Relaxed structures: Ca5Mg

In Ca5Mg, every Ca atom was replaced by Sr or Y. Each began in the structure of Ca5Mg, and the atoms and the lattice relaxed within its symmetry.

Ca5Mg (P-6m2), relaxed in r2SCAN+SOC (our DFT code):
{"group": "P-6m2", "cell": {"a": 3.878, "c": 18.464}, "sites": [["Ca", "1e", "2/3", "1/3", 0], ["Ca", "2g", 0, 0, 0.1765], ["Ca", "2i", "2/3", "1/3", 0.3531], ["Mg", "1b", 0, 0, 0.5]]}

Ca5Mg (P-6m2), relaxed in MS1 (VASP):
{"group": "P-6m2", "cell": {"a": 3.925, "c": 18.553}, "sites": [["Ca", "1e", "2/3", "1/3", 0], ["Ca", "2g", 0, 0, 0.1772], ["Ca", "2i", "2/3", "1/3", 0.354], ["Mg", "1b", 0, 0, 0.5]]}

Ca5Mg (P-6m2), relaxed in HSEsol+SOC (our DFT code):
{"group": "P-6m2", "cell": {"a": 3.876, "c": 18.354}, "sites": [["Ca", "1e", "2/3", "1/3", 0], ["Ca", "2g", 0, 0, 0.1772], ["Ca", "2i", "2/3", "1/3", 0.3539], ["Mg", "1b", 0, 0, 0.5]]}

Ca5Mg (P-6m2), relaxed in rev-vdW-DF2 (CP2K):
{"group": "P-6m2", "cell": {"a": 3.858, "c": 18.324}, "sites": [["Ca", "1e", "2/3", "1/3", 0], ["Ca", "2g", 0, 0, 0.1759], ["Ca", "2i", "2/3", "1/3", 0.3521], ["Mg", "1b", 0, 0, 0.5]]}

Sr5Mg (P-6m2), unstable to distortion according to a learned potential, relaxed in r2SCAN (our DFT code):
{"group": "P-6m2", "cell": {"a": 4.28, "c": 19.522}, "sites": [["Mg", "1b", 0, 0, 0.5], ["Sr", "1e", "2/3", "1/3", 0], ["Sr", "2g", 0, 0, 0.1814], ["Sr", "2i", "2/3", "1/3", 0.3637]]}

Sr5Mg (P-6m2), unstable to distortion according to a learned potential, relaxed in PBEsol (our DFT code):
{"group": "P-6m2", "cell": {"a": 4.155, "c": 19.102}, "sites": [["Mg", "1b", 0, 0, 0.5], ["Sr", "1e", "2/3", "1/3", 0], ["Sr", "2g", 0, 0, 0.1795], ["Sr", "2i", "2/3", "1/3", 0.3606]]}

Sr5Mg (P-6m2), unstable to distortion according to a learned potential, relaxed in r2SCAN+SOC (our DFT code):
{"group": "P-6m2", "cell": {"a": 4.281, "c": 19.516}, "sites": [["Mg", "1b", 0, 0, 0.5], ["Sr", "1e", "2/3", "1/3", 0], ["Sr", "2g", 0, 0, 0.1814], ["Sr", "2i", "2/3", "1/3", 0.3636]]}

Sr5Mg (P-6m2), unstable to distortion according to a learned potential, relaxed in MS1 (VASP):
{"group": "P-6m2", "cell": {"a": 4.285, "c": 19.824}, "sites": [["Mg", "1b", 0, 0, 0.5], ["Sr", "1e", "2/3", "1/3", 0], ["Sr", "2g", 0, 0, 0.1809], ["Sr", "2i", "2/3", "1/3", 0.3632]]}

Sr5Mg (P-6m2), unstable to distortion according to a learned potential, relaxed in HSE06 (our DFT code):
{"group": "P-6m2", "cell": {"a": 4.279, "c": 19.763}, "sites": [["Mg", "1b", 0, 0, 0.5], ["Sr", "1e", "2/3", "1/3", 0], ["Sr", "2g", 0, 0, 0.1807], ["Sr", "2i", "2/3", "1/3", 0.363]]}

Sr5Mg (P-6m2), unstable to distortion according to a learned potential, relaxed in HSEsol+SOC (our DFT code):
{"group": "P-6m2", "cell": {"a": 4.221, "c": 19.518}, "sites": [["Mg", "1b", 0, 0, 0.5], ["Sr", "1e", "2/3", "1/3", 0], ["Sr", "2g", 0, 0, 0.1803], ["Sr", "2i", "2/3", "1/3", 0.362]]}

Y5Mg (P-6m2), relaxed in PBEsol (our DFT code):
{"group": "P-6m2", "cell": {"a": 3.536, "c": 16.705}, "sites": [["Mg", "1b", 0, 0, 0.5], ["Y", "1e", "2/3", "1/3", 0], ["Y", "2g", 0, 0, 0.1703], ["Y", "2i", "2/3", "1/3", 0.338]]}

Y5Mg (P-6m2), relaxed in r2SCAN+SOC (our DFT code):
{"group": "P-6m2", "cell": {"a": 3.638, "c": 16.858}, "sites": [["Mg", "1b", 0, 0, 0.5], ["Y", "1e", "2/3", "1/3", 0], ["Y", "2g", 0, 0, 0.1709], ["Y", "2i", "2/3", "1/3", 0.3402]]}

Y5Mg (P-6m2), relaxed in MS1 (VASP):
{"group": "P-6m2", "cell": {"a": 3.67, "c": 16.807}, "sites": [["Mg", "1b", 0, 0, 0.5], ["Y", "1e", "2/3", "1/3", 0], ["Y", "2g", 0, 0, 0.1715], ["Y", "2i", "2/3", "1/3", 0.3414]]}

Y5Mg (P-6m2), relaxed in HSE06 (our DFT code):
{"group": "P-6m2", "cell": {"a": 3.699, "c": 16.571}, "sites": [["Mg", "1b", 0, 0, 0.5], ["Y", "1e", "2/3", "1/3", 0], ["Y", "2g", 0, 0, 0.1731], ["Y", "2i", "2/3", "1/3", 0.3428]]}

Y5Mg (P-6m2), relaxed in HSEsol+SOC (our DFT code):
{"group": "P-6m2", "cell": {"a": 3.643, "c": 16.465}, "sites": [["Mg", "1b", 0, 0, 0.5], ["Y", "1e", "2/3", "1/3", 0], ["Y", "2g", 0, 0, 0.1721], ["Y", "2i", "2/3", "1/3", 0.3411]]}

Y5Mg (P-6m2), held on the lattice of Ca5Mg, relaxed in r2SCAN (our DFT code):
{"group": "P-6m2", "cell": {"a": 3.876, "c": 18.474}, "sites": [["Mg", "1b", 0, 0, 0.5], ["Y", "1e", "2/3", "1/3", 0], ["Y", "2g", 0, 0, 0.1671], ["Y", "2i", "2/3", "1/3", 0.3324]]}

Y5Mg (P-6m2), held on the lattice of Ca5Mg, relaxed in PBEsol (our DFT code):
{"group": "P-6m2", "cell": {"a": 3.795, "c": 18.203}, "sites": [["Mg", "1b", 0, 0, 0.5], ["Y", "1e", "2/3", "1/3", 0], ["Y", "2g", 0, 0, 0.1654], ["Y", "2i", "2/3", "1/3", 0.3276]]}

Y5Mg (P-6m2), held on the lattice of Ca5Mg, relaxed in r2SCAN+SOC (our DFT code):
{"group": "P-6m2", "cell": {"a": 3.878, "c": 18.462}, "sites": [["Mg", "1b", 0, 0, 0.5], ["Y", "1e", "2/3", "1/3", 0], ["Y", "2g", 0, 0, 0.1673], ["Y", "2i", "2/3", "1/3", 0.3329]]}

Y5Mg (P-6m2), held on the lattice of Ca5Mg, relaxed in MS1 (VASP):
{"group": "P-6m2", "cell": {"a": 3.925, "c": 18.552}, "sites": [["Mg", "1b", 0, 0, 0.5], ["Y", "1e", "2/3", "1/3", 0], ["Y", "2g", 0, 0, 0.168], ["Y", "2i", "2/3", "1/3", 0.3347]]}

Y5Mg (P-6m2), held on the lattice of Ca5Mg, relaxed in HSE06 (our DFT code):
{"group": "P-6m2", "cell": {"a": 3.919, "c": 18.493}, "sites": [["Mg", "1b", 0, 0, 0.5], ["Y", "1e", "2/3", "1/3", 0], ["Y", "2g", 0, 0, 0.1667], ["Y", "2i", "2/3", "1/3", 0.3309]]}

Y5Mg (P-6m2), held on the lattice of Ca5Mg, relaxed in HSEsol+SOC (our DFT code):
{"group": "P-6m2", "cell": {"a": 3.876, "c": 18.353}, "sites": [["Mg", "1b", 0, 0, 0.5], ["Y", "1e", "2/3", "1/3", 0], ["Y", "2g", 0, 0, 0.166], ["Y", "2i", "2/3", "1/3", 0.329]]}

Y5Mg (P-6m2), held on the lattice of Ca5Mg, relaxed in rev-vdW-DF2 (CP2K):
{"group": "P-6m2", "cell": {"a": 3.858, "c": 18.322}, "sites": [["Mg", "1b", 0, 0, 0.5], ["Y", "1e", "2/3", "1/3", 0], ["Y", "2g", 0, 0, 0.165], ["Y", "2i", "2/3", "1/3", 0.3269]]}
